Relaxed structures: Ag

The outermost plane of Ag on both faces of a (0001) film of Ag was replaced by Cu, In or Au. The film has 3 atoms in its cell. They relaxed, at the in-plane lattice that an earlier step gave it.

A (0001) film of Ag, about 7 Å thick, with In for the outermost Ag, relaxed in PBEsol (Quantum ESPRESSO):
3
Lattice="2.8521 0 0 -1.4261 2.47 0 0 0 17.6666" pbc="T T F"
In 0 1.647 6.259
Ag 0 0 8.833
In 1.426 0.823 11.408
